Relaxed structures from a DFT study of Zr on Ti's site in TiO2 (I41/amd)

They can include metastable forms and reference structures, such as a clean host or a free molecule. Learned potentials proposed many of the starting structures, and made any amorphous part.

A periodic cell (O48Ti23Zr), relaxed in r2SCAN:
72
Lattice="0 0 9.58 -7.5551 7.5551 0 -9.4438 -1.8888 4.79" pbc="T T T"
Ti -3.82 2.842 1.217
Ti -7.547 6.571 1.179
O -5.68 2.838 1.618
O -9.44 6.608 1.592
O -7.564 2.848 3.179
O -3.817 2.833 3.231
O -11.33 6.629 3.183
O -7.546 6.637 3.169
Ti -9.455 2.86 3.538
Ti -5.657 -0.945 3.596
Ti -5.685 2.825 3.618
Ti -9.438 6.624 3.569
O -9.435 0.943 3.878
O -5.69 0.937 4.015
O -1.902 0.956 4.004
O -13.216 4.719 4.002
O -5.686 4.72 4.004
O -9.436 4.761 3.954
O -9.45 -1.022 5.504
O -9.468 2.914 5.507
O -5.659 -0.944 5.585
O -13.237 2.837 5.585
O -5.667 2.829 5.593
O -9.45 6.626 5.565
Zr -9.445 0.947 5.983
Ti -5.627 0.936 6.01
Ti -1.882 0.954 5.989
Ti -13.221 4.723 5.987
Ti -5.671 4.719 5.987
Ti -9.453 4.764 5.967
O -3.765 0.949 6.409
O -15.109 4.718 6.39
O -11.337 4.744 6.392
O -7.562 4.726 6.382
O -7.479 0.945 6.47
O -11.411 0.956 6.473
O -5.622 0.935 8.018
O -1.873 0.919 7.967
O -13.219 4.713 7.973
O -9.447 4.688 7.958
O -5.664 4.691 7.971
O -9.438 0.94 8.099
Ti -11.368 0.947 8.432
Ti -7.534 0.933 8.436
Ti -3.764 0.949 8.406
Ti -15.108 4.712 8.38
Ti -11.33 4.729 8.38
Ti -7.56 4.701 8.36
O -7.542 6.567 8.742
O -7.519 -0.959 8.799
O -11.352 2.842 8.799
O -7.529 2.818 8.797
O -3.743 2.838 8.808
O -11.303 6.609 8.794
O -7.54 0.938 10.408
O -11.358 0.954 10.407
O -3.783 0.951 10.385
O -15.106 4.714 10.372
O -11.349 4.733 10.371
O -7.558 4.71 10.356
Ti -7.534 -0.964 10.779
Ti -7.562 2.826 10.779
Ti -11.355 2.853 10.774
Ti -11.329 6.615 10.777
O -9.436 -0.962 11.147
O -9.454 2.859 11.149
O -5.657 -0.945 11.185
O -13.232 2.846 11.183
O -7.54 -0.977 12.757
O -11.342 2.855 12.757
Ti -9.436 -0.983 13.12
Ti -13.23 2.832 13.175

A periodic cell (O48Ti23Zr, charge +2), relaxed in r2SCAN:
72
Lattice="0 0 9.58 -7.5551 7.5551 0 -9.4438 -1.8888 4.79" pbc="T T T"
Ti -3.895 2.828 1.193
Ti -7.45 6.526 1.245
O -5.724 2.872 1.621
O -9.375 6.824 1.57
O -11.294 6.638 3.138
O -7.598 2.806 3.162
O -3.86 2.843 3.24
O -7.512 6.643 3.203
Ti -9.462 2.961 3.513
Ti -5.608 -0.996 3.562
Ti -5.742 2.796 3.633
Ti -9.405 6.692 3.551
O -9.57 0.956 3.91
O -9.455 4.804 3.941
O -5.701 0.9 3.979
O -1.869 0.988 4.02
O -13.245 4.695 3.986
O -5.699 4.683 4.046
O -5.515 -1.015 5.543
O -9.277 2.98 5.509
O -13.149 2.796 5.567
O -5.873 2.763 5.611
O -9.477 6.667 5.561
O -8.695 -0.781 5.693
Ti -5.587 0.836 5.936
Ti -1.883 0.978 6.011
Zr -9.611 1.11 5.988
Ti -5.709 4.648 6.013
Ti -13.172 4.67 5.986
Ti -9.441 4.84 5.989
O -7.717 0.193 6.301
O -3.809 0.967 6.35
O -15.04 4.566 6.43
O -11.297 4.65 6.406
O -7.567 4.845 6.444
O -11.481 0.78 6.467
O -5.83 0.964 7.833
O -1.932 0.957 7.968
O -13.195 4.744 7.984
O -9.435 4.799 7.99
O -5.695 4.75 8.01
O -9.461 1.071 8.067
Ti -3.823 0.958 8.354
Ti -15.059 4.663 8.412
Ti -11.32 4.747 8.399
Ti -7.569 4.765 8.409
Ti -7.638 0.883 8.522
Ti -11.457 0.968 8.464
O -7.561 -0.99 8.828
O -3.853 2.823 8.774
O -11.382 2.857 8.802
O -7.571 2.875 8.794
O -11.363 6.639 8.755
O -7.57 6.772 8.931
O -3.903 0.956 10.321
O -7.558 0.931 10.384
O -11.369 0.967 10.41
O -15.074 4.678 10.403
O -7.586 4.75 10.416
O -11.287 4.761 10.379
Ti -7.456 -1.047 10.778
Ti -7.587 2.821 10.753
Ti -11.376 2.879 10.779
Ti -11.261 6.653 10.752
O -9.468 2.868 11.145
O -5.625 -0.975 11.152
O -9.433 -0.945 11.17
O -13.262 2.782 11.177
O -7.512 -0.942 12.73
O -11.355 2.881 12.754
Ti -9.383 -0.863 13.031
Ti -13.244 2.821 13.155

A periodic cell (O48Ti23Zr, charge +2), relaxed in r2SCAN:
72
Lattice="0 0 9.58 -7.5551 7.5551 0 -9.4438 -1.8888 4.79" pbc="T T T"
Ti -4.013 2.874 0.972
Ti -7.559 6.57 1.193
O -9.45 6.618 1.61
O -5.708 2.84 1.718
O -3.236 2.749 2.802
O -7.553 6.581 3.184
O -11.323 6.667 3.181
O -7.659 2.827 3.252
Ti -5.645 -0.896 3.58
Ti -5.934 2.847 3.642
Ti -9.594 2.851 3.59
Ti -9.439 6.605 3.583
O -9.508 0.948 3.931
O -5.557 1.007 3.983
O -9.468 4.746 3.986
O -5.607 4.696 3.974
O -13.231 4.773 3.976
O -1.806 0.942 4.076
O -9.53 -1.01 5.541
O -13.363 2.869 5.528
O -9.587 2.88 5.546
O -5.668 -0.91 5.562
O -5.718 2.842 5.595
O -9.488 6.593 5.601
Zr -9.431 0.929 6.044
Ti -1.86 0.857 6.045
Ti -5.605 0.96 5.985
Ti -9.486 4.735 5.989
Ti -5.71 4.731 5.972
Ti -13.251 4.762 5.976
O -7.496 0.953 6.444
O -3.755 0.965 6.389
O -11.374 4.734 6.401
O -7.597 4.709 6.375
O -15.127 4.789 6.391
O -11.615 1.067 6.555
O -5.711 4.722 7.946
O -5.62 0.937 7.988
O -1.876 0.889 7.999
O -13.239 4.702 7.967
O -9.476 4.676 7.976
O -9.388 0.951 8.133
Ti -3.732 0.903 8.369
Ti -15.117 4.724 8.376
Ti -11.371 4.726 8.374
Ti -7.604 4.737 8.359
Ti -7.428 0.928 8.453
Ti -11.106 0.938 8.74
O -3.809 2.858 8.695
O -7.515 -0.947 8.803
O -7.529 2.829 8.822
O -11.327 6.601 8.777
O -7.534 6.583 8.764
O -11.353 2.838 8.866
O -3.811 0.969 10.323
O -7.537 0.946 10.408
O -15.142 4.713 10.359
O -7.561 4.708 10.372
O -11.367 4.765 10.391
O -11.292 0.95 10.549
Ti -7.653 2.84 10.749
Ti -7.535 -0.965 10.785
Ti -11.408 2.947 10.808
Ti -11.326 6.653 10.784
O -9.421 -0.986 11.185
O -5.66 -0.935 11.184
O -13.266 2.868 11.161
O -9.478 2.883 11.185
O -7.541 -0.889 12.78
O -11.408 2.889 12.78
Ti -13.313 2.925 13.141
Ti -9.415 -0.958 13.151

A periodic cell (O96Ti47Zr), relaxed in r2SCAN:
144
Lattice="0 -7.5551 9.58 0 7.5551 9.58 -11.3326 -7.5551 0" pbc="T T T"
O -3.78 -2.831 0.793
Ti -7.51 -4.726 1.219
O -5.643 -4.721 1.618
O -1.89 -0.954 1.605
O -7.511 -4.725 3.227
O -3.76 -4.724 3.187
O -3.779 -0.938 3.187
O -0.001 -0.931 3.179
Ti -9.446 -8.495 3.591
Ti -5.644 -4.724 3.615
Ti -5.668 -0.945 3.597
Ti -1.889 -0.948 3.592
Ti -9.415 -4.719 3.654
O -9.423 -6.613 4.013
O -5.646 -6.616 4.008
O -5.647 -2.831 4.008
O -1.89 -2.835 3.995
O -1.908 0.937 4.012
O -9.438 -8.499 5.581
O -9.41 -4.719 5.622
O -5.66 -4.723 5.595
O -1.889 -4.726 5.579
O -1.898 -0.952 5.581
O -5.669 -0.946 5.587
O -1.928 2.828 5.623
Ti -9.434 -10.385 5.977
Ti -9.434 -6.617 5.997
Ti -5.665 -6.615 5.991
Ti -9.435 -2.821 5.997
Ti -5.665 -2.831 5.992
Ti -1.898 -2.838 5.98
Ti -5.67 0.94 5.993
Ti -1.899 0.93 5.997
O -7.548 -6.622 6.4
O -3.782 -6.608 6.397
O -7.548 -2.822 6.401
O -3.78 -2.836 6.397
O 0.001 -2.812 6.355
O -3.786 0.932 6.4
O -0.001 0.951 6.38
O -0.001 4.713 6.38
O -9.438 -10.373 7.961
O -9.438 -6.608 7.974
O -5.664 -6.611 7.981
O -1.896 -6.627 7.963
O -9.438 -2.839 7.975
O -5.662 -2.837 7.983
O -1.892 -2.819 7.964
O -5.672 0.945 7.982
O -1.896 0.947 7.975
O -1.895 4.717 7.975
Ti 0.001 -2.809 8.324
Ti -7.555 -10.394 8.386
Ti -7.551 -6.616 8.387
Ti -3.78 -6.606 8.387
Ti -7.551 -2.836 8.387
Ti -3.777 -2.833 8.388
Ti -7.559 0.943 8.387
Ti -3.784 0.946 8.387
Ti 0 0.953 8.357
Ti -0.001 4.709 8.357
O -11.33 -12.278 8.669
O -11.328 -8.468 8.747
O -11.331 -0.978 8.746
O -7.552 -8.504 8.793
O -3.779 -8.496 8.793
O -11.331 -4.723 8.777
O -7.552 -4.726 8.79
O -3.765 -4.721 8.8
O -7.552 -0.946 8.793
O -3.779 -0.944 8.793
O -3.78 2.835 8.789
O -0.006 -6.69 10.297
O -0.006 -2.756 10.297
O -7.546 -10.393 10.374
O -7.557 -6.614 10.373
O -3.789 -6.607 10.375
O -7.558 -2.837 10.373
O -3.789 -2.833 10.377
O -7.548 0.943 10.376
O -3.78 0.947 10.373
O -0.002 0.957 10.357
O -0.002 4.707 10.357
Ti -7.555 -8.505 10.779
Ti -3.78 -8.495 10.78
Ti -7.57 -4.726 10.775
Ti -3.822 -4.72 10.799
Zr -0.002 -4.724 10.784
Ti -7.554 -0.947 10.778
Ti -3.78 -0.942 10.779
Ti -0.002 -0.908 10.761
Ti -3.764 2.836 10.775
Ti -0.001 2.832 10.773
Ti 0 6.572 10.761
O -9.445 -8.496 11.184
O -5.667 -8.5 11.189
O -9.451 -4.723 11.182
O -5.69 -4.722 11.2
O -9.446 -0.95 11.182
O -5.667 -0.944 11.188
O -1.89 -0.934 11.183
O -1.883 2.834 11.182
O -9.363 -12.277 11.261
O -1.972 -4.722 11.264
O -7.557 -8.507 12.766
O -7.574 -4.722 12.769
O -3.822 -4.723 12.812
O -3.779 -0.953 12.766
O -0.001 -0.96 12.76
O -7.556 -0.94 12.765
O -0.001 2.832 12.762
O -11.331 -12.278 12.897
Ti -9.446 -8.497 13.172
Ti -9.453 -4.719 13.175
Ti -5.694 -4.721 13.197
Ti -1.926 -4.727 13.233
Ti -1.889 -0.951 13.171
Ti -5.667 -0.945 13.176
Ti -1.884 2.829 13.175
O -9.422 -10.381 13.594
O -9.444 -6.61 13.575
O -5.687 -6.614 13.589
O -9.444 -2.829 13.573
O -5.686 -2.83 13.588
O -1.907 -2.833 13.594
O -1.889 0.938 13.574
O -9.44 -8.494 15.162
O -9.448 -4.72 15.159
O -5.676 -4.723 15.176
O -5.668 -0.945 15.167
O -1.899 -0.946 15.162
Ti -9.437 -6.609 15.56
Ti -5.669 -2.831 15.572
Ti -1.899 -2.829 15.577
Ti -1.9 0.939 15.557
O -0.004 0.922 15.935
O -7.555 -6.608 15.976
O -7.553 -2.837 15.975
O -3.786 -2.822 15.98
O -9.442 -6.628 17.543
O -5.67 -2.835 17.561
Ti -0.005 0.916 17.904
Ti -3.783 -2.829 17.966
O -7.567 -4.725 18.378

A periodic cell (O96Ti47Zr, charge +2), relaxed in r2SCAN:
144
Lattice="0 -7.5551 9.58 0 7.5551 9.58 -11.3326 -7.5551 0" pbc="T T T"
O -3.792 -2.821 0.798
Ti -7.501 -4.715 1.187
O -5.652 -4.717 1.612
O -1.897 -0.951 1.616
O -7.499 -4.717 3.214
O -3.774 -4.719 3.186
O -3.768 -0.908 3.185
O -0.002 -0.929 3.189
Ti -9.446 -8.5 3.6
Ti -5.629 -4.72 3.622
Ti -1.885 -0.951 3.597
Ti -9.307 -4.723 3.685
O -9.403 -6.613 4.017
O -5.649 -6.621 3.994
O -5.647 -2.811 3.991
O -1.894 -2.832 3.999
O -1.838 0.934 4.09
O -9.438 -8.5 5.592
O -9.411 -4.72 5.621
O -5.678 -4.717 5.584
O -1.902 -4.726 5.579
O -1.906 -0.972 5.61
O -5.69 -0.916 5.568
O -1.842 2.83 5.767
Ti -9.449 -10.377 6.001
Ti -9.434 -6.627 6.009
Ti -5.678 -6.618 5.974
Ti -1.897 -2.855 5.986
Ti -9.444 -2.812 6.002
Ti -5.689 -2.813 5.966
Ti -5.662 0.947 6.01
Ti -1.887 0.847 6.073
O -11.32 -6.639 6.414
O -7.552 -6.621 6.4
O -3.787 -6.629 6.363
O -11.327 -2.809 6.409
O -7.557 -2.814 6.398
O -3.795 -2.813 6.364
O -0.011 -2.819 6.385
O -3.778 0.955 6.413
O -9.451 -10.387 7.983
O -9.427 -6.585 7.991
O -5.671 -6.63 7.963
O -1.9 -6.615 7.963
O -9.431 -2.852 7.989
O -5.677 -2.797 7.958
O -1.905 -2.824 7.965
O -1.887 0.914 8.019
O -5.672 0.95 7.983
O -1.893 4.759 8.019
Ti -3.781 -6.663 8.331
Ti -3.8 -2.763 8.326
Ti -7.572 -10.381 8.389
Ti -11.309 -6.613 8.385
Ti -7.541 -6.624 8.389
Ti -11.32 -2.828 8.378
Ti -7.554 -2.813 8.384
Ti -0.021 -2.814 8.352
Ti -7.562 0.946 8.389
Ti -3.786 0.962 8.395
O -3.845 -4.714 8.682
O -0.012 -4.719 8.728
O -11.301 -8.483 8.777
O -7.564 -8.495 8.801
O -3.787 -8.506 8.778
O -7.532 -4.717 8.814
O -11.299 -0.957 8.775
O -7.567 -0.941 8.799
O -3.78 -0.924 8.779
O -3.773 2.84 8.794
O -0.009 2.835 8.789
O -0.101 -6.665 10.339
O -3.805 -6.6 10.312
O -3.852 -2.826 10.319
O -0.096 -2.775 10.337
O -7.547 -10.382 10.381
O -7.56 -6.601 10.385
O -7.552 -2.834 10.385
O -7.548 0.948 10.378
O -3.791 0.948 10.378
O -0.008 0.953 10.379
O -0.01 4.718 10.375
Ti -4.019 -4.706 10.547
Ti -7.655 -4.714 10.743
Zr -11.318 -12.277 10.841
Ti -7.558 -8.495 10.791
Ti -3.776 -8.486 10.781
Ti -7.559 -0.936 10.788
Ti -3.785 -0.932 10.78
Ti -0.006 -0.914 10.78
Ti -3.778 2.844 10.768
Ti -0.039 2.838 10.751
Ti -0.001 6.583 10.778
O -9.383 -12.276 11.248
O -9.45 -8.513 11.194
O -5.665 -8.486 11.188
O -9.475 -4.715 11.201
O -9.448 -0.923 11.191
O -5.67 -0.932 11.19
O -1.902 -0.942 11.194
O -1.903 2.835 11.181
O -5.711 -4.723 11.29
O -2.169 -4.65 11.374
O -3.254 -4.807 12.39
O -7.55 -8.439 12.777
O -7.654 -4.719 12.828
O -7.552 -0.993 12.777
O -3.775 -0.965 12.764
O -0.008 -0.974 12.772
O -0.044 2.836 12.763
O -11.271 -12.269 12.932
Ti -9.448 -8.494 13.18
Ti -5.657 -8.473 13.168
Ti -9.575 -4.716 13.227
Ti -5.93 -4.714 13.237
Ti -5.663 -0.957 13.169
Ti -1.895 -0.95 13.174
Ti -1.92 2.826 13.177
Ti -1.663 -4.728 13.528
O -9.397 -10.379 13.599
O -9.49 -6.607 13.59
O -5.557 -6.556 13.57
O -5.566 -2.874 13.568
O -9.486 -2.829 13.59
O -1.893 0.936 13.576
O -1.894 -2.837 13.666
O -9.441 -8.493 15.173
O -9.475 -4.718 15.177
O -5.726 -4.717 15.188
O -5.691 -0.961 15.15
O -1.897 -0.924 15.186
Ti -9.439 -6.615 15.576
Ti -5.672 -2.824 15.591
Ti -1.889 0.958 15.566
Ti -1.904 -2.743 15.65
O -7.557 -6.606 15.977
O -7.563 -2.831 15.978
O -3.784 -2.838 15.992
O -0.003 0.933 15.965
O -9.446 -6.6 17.562
O -5.676 -2.829 17.562
Ti -0.004 0.929 17.93
Ti -3.796 -2.834 17.979
O -7.555 -4.717 18.381

A periodic cell (O48Ti23Zr, charge +2), relaxed in HSE06:
72
Lattice="0 0 9.58 -7.5551 7.5551 0 -9.4438 -1.8888 4.79" pbc="T T T"
Ti -4.018 2.875 0.981
Ti -7.561 6.573 1.195
O -9.455 6.624 1.62
O -5.707 2.848 1.729
O -3.215 2.745 2.788
O -7.663 2.833 3.24
O -7.554 6.582 3.171
O -11.327 6.666 3.172
Ti -5.648 -0.898 3.581
Ti -9.599 2.852 3.592
Ti -9.441 6.602 3.58
Ti -5.966 2.849 3.651
O -9.496 0.948 3.938
O -5.593 1.007 3.998
O -5.633 4.692 3.988
O -13.229 4.768 3.989
O -9.472 4.751 3.994
O -1.8 0.939 4.085
O -9.511 -1.008 5.532
O -13.349 2.868 5.519
O -9.576 2.887 5.536
O -5.672 -0.909 5.554
O -5.729 2.843 5.589
O -9.485 6.598 5.592
Zr -9.41 0.931 6.04
Ti -1.862 0.857 6.036
Ti -5.601 0.959 5.986
Ti -9.484 4.741 5.988
Ti -5.709 4.733 5.976
Ti -13.252 4.765 5.98
O -3.759 0.959 6.399
O -11.375 4.741 6.411
O -7.597 4.716 6.39
O -15.126 4.775 6.402
O -7.488 0.951 6.46
O -11.618 1.043 6.563
O -5.704 4.733 7.938
O -5.616 0.928 7.982
O -1.876 0.892 7.981
O -13.238 4.706 7.959
O -9.472 4.684 7.962
O -9.38 0.951 8.121
Ti -3.729 0.897 8.373
Ti -15.119 4.722 8.376
Ti -11.368 4.729 8.371
Ti -7.601 4.741 8.361
Ti -7.416 0.925 8.46
Ti -11.092 0.938 8.719
O -3.819 2.856 8.724
O -7.512 -0.949 8.817
O -7.522 2.829 8.834
O -11.32 6.598 8.789
O -7.539 6.578 8.775
O -11.343 2.843 8.871
O -3.821 0.966 10.312
O -15.144 4.712 10.347
O -7.539 0.946 10.399
O -7.575 4.714 10.364
O -11.368 4.766 10.381
O -11.289 0.953 10.509
Ti -7.662 2.843 10.739
Ti -7.539 -0.968 10.788
Ti -11.406 2.952 10.795
Ti -11.331 6.652 10.787
O -9.426 -0.988 11.199
O -5.666 -0.939 11.198
O -13.262 2.872 11.172
O -9.477 2.884 11.195
O -7.543 -0.905 12.77
O -11.402 2.888 12.762
Ti -13.31 2.925 13.143
Ti -9.416 -0.961 13.15

A periodic cell (O48Ti23Zr), relaxed in HSE06:
72
Lattice="0 0 9.58 -7.5551 7.5551 0 -9.4438 -1.8888 4.79" pbc="T T T"
Ti -3.82 2.841 1.219
Ti -7.547 6.57 1.177
O -5.679 2.839 1.626
O -9.443 6.609 1.605
O -7.564 2.847 3.165
O -3.819 2.83 3.222
O -11.332 6.628 3.17
O -7.547 6.634 3.156
Ti -9.453 2.861 3.541
Ti -5.66 -0.943 3.597
Ti -5.682 2.827 3.616
Ti -9.439 6.622 3.571
O -9.436 0.944 3.883
O -5.688 0.938 4.027
O -1.901 0.956 4.017
O -13.215 4.72 4.013
O -5.684 4.723 4.015
O -9.436 4.764 3.964
O -9.449 -1.026 5.494
O -9.464 2.916 5.495
O -5.66 -0.945 5.574
O -13.239 2.837 5.574
O -5.666 2.831 5.58
O -9.45 6.623 5.558
Zr -9.443 0.945 5.985
Ti -5.626 0.936 6.012
Ti -1.883 0.951 5.988
Ti -13.221 4.722 5.987
Ti -5.668 4.72 5.987
Ti -9.451 4.763 5.965
O -3.766 0.95 6.417
O -15.109 4.716 6.402
O -11.336 4.744 6.403
O -7.559 4.729 6.395
O -7.475 0.946 6.481
O -11.415 0.956 6.484
O -9.447 4.688 7.946
O -5.619 0.935 8.009
O -1.874 0.919 7.954
O -13.219 4.714 7.962
O -5.662 4.692 7.96
O -9.439 0.938 8.092
Ti -11.367 0.947 8.433
Ti -7.534 0.937 8.435
Ti -3.767 0.948 8.404
Ti -15.11 4.715 8.38
Ti -11.331 4.727 8.38
Ti -7.56 4.704 8.361
O -7.52 -0.955 8.811
O -11.352 2.841 8.811
O -7.529 2.82 8.809
O -3.743 2.837 8.82
O -11.302 6.607 8.804
O -7.544 6.565 8.753
O -7.56 4.712 10.348
O -7.541 0.938 10.395
O -3.786 0.949 10.371
O -11.36 0.952 10.395
O -15.108 4.715 10.361
O -11.348 4.731 10.36
Ti -7.535 -0.964 10.779
Ti -7.559 2.827 10.777
Ti -11.353 2.852 10.774
Ti -11.331 6.613 10.776
O -9.437 -0.961 11.161
O -5.659 -0.945 11.197
O -13.23 2.846 11.196
O -9.452 2.86 11.163
O -7.543 -0.978 12.744
O -11.34 2.854 12.744
Ti -9.439 -0.98 13.121
Ti -13.228 2.832 13.176

A periodic cell (O48Ti23Zr, charge +1, net moment 1 μB), relaxed in HSE06:
72
Lattice="0 0 9.58 -7.5551 7.5551 0 -9.4438 -1.8888 4.79" pbc="T T T"
Ti -3.835 2.846 1.228
Ti -7.545 6.562 1.205
O -5.694 2.845 1.649
O -9.441 6.632 1.61
O -7.595 2.759 3.191
O -3.825 2.837 3.229
O -11.331 6.638 3.176
O -7.551 6.652 3.157
Ti -9.462 3.036 3.508
Ti -5.651 -0.942 3.607
Ti -5.685 2.81 3.635
Ti -9.445 6.696 3.572
O -9.444 0.943 3.723
O -5.667 0.933 4.04
O -1.903 0.976 4.03
O -13.215 4.721 4.013
O -5.716 4.713 4.015
O -9.429 4.81 3.956
O -9.431 -1.013 5.452
O -9.462 2.901 5.452
O -5.656 -0.948 5.582
O -13.247 2.838 5.582
O -5.649 2.825 5.591
O -9.46 6.626 5.567
Zr -9.443 0.943 6.016
Ti -5.609 0.93 6.021
Ti -1.877 0.966 5.999
Ti -13.221 4.721 5.992
Ti -5.666 4.717 5.991
Ti -9.453 4.771 5.992
O -3.751 0.936 6.436
O -15.11 4.718 6.407
O -11.334 4.736 6.406
O -7.559 4.709 6.399
O -7.475 0.942 6.476
O -11.415 0.959 6.478
O -9.447 4.666 7.945
O -5.617 0.93 8.017
O -1.846 1.011 7.981
O -13.22 4.715 7.969
O -5.666 4.684 7.966
O -9.443 0.939 8.067
Ti -7.518 0.908 8.435
Ti -11.385 0.98 8.438
Ti -3.765 0.966 8.421
Ti -7.556 4.635 8.361
Ti -15.105 4.697 8.384
Ti -11.338 4.747 8.384
O -7.562 6.519 8.744
O -7.518 -0.96 8.815
O -11.355 2.846 8.816
O -7.527 2.798 8.82
O -3.764 2.842 8.831
O -11.269 6.618 8.805
O -7.566 0.929 10.395
O -11.337 0.961 10.396
O -3.805 0.953 10.381
O -15.09 4.704 10.362
O -11.365 4.74 10.361
O -7.546 4.708 10.357
Ti -7.526 -0.969 10.775
Ti -7.565 2.812 10.789
Ti -11.359 2.857 10.776
Ti -11.331 6.616 10.78
O -9.433 -1.041 11.147
O -9.455 2.938 11.148
O -5.665 -0.952 11.209
O -13.224 2.851 11.21
O -7.559 -0.929 12.763
O -11.327 2.809 12.763
Ti -9.427 -1.152 13.088
Ti -13.239 2.831 13.186

A periodic cell (O48Ti23Zr, charge +2), relaxed in DD-RSH-CAM:
72
Lattice="0 0 9.58 -7.5551 7.5551 0 -9.4438 -1.8888 4.79" pbc="T T T"
Ti -4.015 2.873 0.983
Ti -7.563 6.572 1.196
O -9.456 6.628 1.632
O -5.698 2.85 1.749
O -3.188 2.749 2.769
O -7.676 2.84 3.231
O -7.557 6.594 3.16
O -11.334 6.673 3.165
Ti -5.657 -0.906 3.584
Ti -9.602 2.857 3.595
Ti -9.443 6.607 3.582
Ti -5.98 2.849 3.66
O -9.498 0.949 3.94
O -5.619 1.001 4.011
O -5.651 4.695 4.002
O -13.233 4.765 4.003
O -9.483 4.758 4.004
O -1.799 0.944 4.096
O -9.495 -1.009 5.521
O -5.665 -0.916 5.548
O -13.34 2.864 5.51
O -9.559 2.889 5.526
O -5.722 2.841 5.58
O -9.48 6.598 5.585
Zr -9.389 0.935 6.019
Ti -1.864 0.86 6.034
Ti -5.597 0.953 5.985
Ti -9.482 4.744 5.99
Ti -5.708 4.735 5.981
Ti -13.251 4.76 5.982
O -3.76 0.957 6.405
O -11.371 4.736 6.425
O -7.594 4.718 6.404
O -15.124 4.76 6.413
O -7.479 0.95 6.47
O -11.607 1.032 6.547
O -5.705 4.739 7.931
O -5.615 0.927 7.976
O -1.878 0.902 7.974
O -13.24 4.704 7.951
O -9.474 4.689 7.954
O -9.375 0.95 8.1
Ti -3.733 0.898 8.375
Ti -15.12 4.722 8.376
Ti -11.365 4.732 8.373
Ti -7.601 4.746 8.361
Ti -7.415 0.924 8.462
Ti -11.086 0.941 8.706
O -3.829 2.856 8.731
O -7.515 -0.948 8.828
O -7.525 2.829 8.849
O -11.318 6.601 8.801
O -7.552 6.58 8.786
O -11.332 2.846 8.881
O -3.826 0.962 10.302
O -15.137 4.711 10.337
O -7.538 0.948 10.388
O -7.58 4.713 10.355
O -11.372 4.764 10.374
O -11.291 0.953 10.493
Ti -7.66 2.848 10.746
Ti -7.539 -0.971 10.79
Ti -11.408 2.947 10.796
Ti -11.335 6.647 10.79
O -9.427 -0.986 11.207
O -5.667 -0.937 11.21
O -13.263 2.866 11.182
O -9.479 2.882 11.203
O -7.549 -0.919 12.757
O -11.402 2.885 12.754
Ti -9.422 -0.961 13.147
Ti -13.308 2.922 13.144

A periodic cell (O48Ti23Zr), relaxed in DD-RSH-CAM:
72
Lattice="0 0 9.58 -7.5551 7.5551 0 -9.4438 -1.8888 4.79" pbc="T T T"
Ti -3.819 2.84 1.221
Ti -7.549 6.572 1.176
O -5.678 2.837 1.634
O -9.444 6.608 1.616
O -7.548 6.632 3.145
O -7.563 2.847 3.154
O -3.82 2.831 3.212
O -11.332 6.627 3.16
Ti -9.451 2.862 3.543
Ti -5.661 -0.943 3.597
Ti -5.681 2.827 3.615
Ti -9.439 6.622 3.572
O -9.437 0.944 3.888
O -5.686 0.939 4.038
O -1.902 0.956 4.027
O -13.216 4.72 4.023
O -5.684 4.723 4.025
O -9.438 4.766 3.973
O -9.447 -1.026 5.485
O -9.461 2.917 5.486
O -9.448 6.623 5.55
O -5.658 -0.945 5.565
O -13.238 2.837 5.565
O -5.665 2.832 5.569
Zr -9.443 0.945 5.985
Ti -5.627 0.937 6.013
Ti -1.884 0.951 5.987
Ti -13.221 4.723 5.987
Ti -5.667 4.722 5.987
Ti -9.451 4.762 5.963
O -3.767 0.949 6.425
O -15.11 4.714 6.411
O -11.336 4.742 6.412
O -7.558 4.729 6.405
O -7.475 0.945 6.491
O -11.415 0.954 6.493
O -1.874 0.921 7.944
O -9.446 4.692 7.935
O -5.661 4.695 7.95
O -5.617 0.936 7.999
O -13.219 4.715 7.952
O -9.438 0.938 8.087
Ti -11.367 0.946 8.432
Ti -7.532 0.938 8.434
Ti -3.767 0.947 8.403
Ti -15.11 4.716 8.38
Ti -11.331 4.726 8.38
Ti -7.558 4.704 8.363
O -7.524 -0.954 8.821
O -11.352 2.84 8.821
O -7.532 2.82 8.818
O -3.748 2.836 8.83
O -11.305 6.606 8.814
O -7.546 6.564 8.762
O -11.346 4.73 10.35
O -7.56 4.713 10.34
O -7.54 0.939 10.383
O -3.786 0.948 10.361
O -11.359 0.952 10.384
O -15.107 4.716 10.35
Ti -7.536 -0.962 10.778
Ti -7.559 2.829 10.777
Ti -11.352 2.852 10.775
Ti -11.333 6.611 10.775
O -9.438 -0.963 11.173
O -5.66 -0.947 11.207
O -13.229 2.845 11.206
O -9.452 2.859 11.175
O -7.544 -0.976 12.734
O -11.338 2.854 12.735
Ti -9.439 -0.981 13.123
Ti -13.226 2.832 13.176
